Pt5Li (C2/m)

This crystal was modelled from Pt5Zn (C2/m) by replacing Zn by Li.

Method
r2SCAN: meta-GGA DFT, gave the structure
HSE06: hybrid DFT, relaxed for itself
PBEsol: plane-wave DFT, relaxed for itself
MACE-MPA-0: machine-learned potential, relaxed for itself

Computing times, on virtual CPUs of a shared Intel Xeon server
Method | k-points | One run
r2SCAN | 14×7×14 | 4.5 min on 1 CPU
PBEsol | 14×7×14 | 2.7 min on 1 CPU
HSE06 | 11×6×11 | 92 s on 8 CPUs
MACE-MPA-0 | n/a | under 1 s on 1 CPU
One run is the wall time to compute the 6-atom cell from scratch, at fixed geometry with those k-points, plus any analysis of its bands, orbitals and charges, which differs between methods.

HSE06 tends to make a metal's bands too wide and its moments too large, so a GGA is often nearer to measurement. The density of states is a broadened average over interpolated bands, and can be 20% or more from the value at the Fermi level itself.

Structure
The crystal is monoclinic (C2/m). Its primitive cell in extended XYZ format, in Å:
6
Lattice="0 2.7316 0 -1.2925 0 5.2797 6.1062 -1.3658 0.0752" pbc="T T T"
Li -0.646 0 2.64
Pt 0 0 0
Pt 3.185 0 3.584
Pt 1.629 1.366 1.771
Pt 3.952 0 0.995
Pt 0.861 1.366 4.359

Properties
Property | r2SCAN | HSE06 | PBEsol | MACE-MPA-0
Formation energy (eV/atom) | −0.276 | −0.302 | −0.240 | −0.245
Volume per atom (Å³) | 14.72 | 14.58 | 14.48 | 15.05
Bulk modulus (GPa) | n/a | n/a | 228 | 193
Density of states at E_F (states/eV per atom) | 0.85 | 0.57 | 0.91 | n/a
Shear modulus (GPa) | n/a | n/a | 92 | 69
Debye temperature from elasticity (K) | n/a | n/a | 304 | 264
Highest phonon at Γ (cm⁻¹) | 416 | n/a | 424 | 379

It has no band gap in r2SCAN, and the states at the Fermi level are mainly Pt d. It has none in HSE06 either.

Stability
At 0 K, r2SCAN finds no imaginary vibration at the zone centre.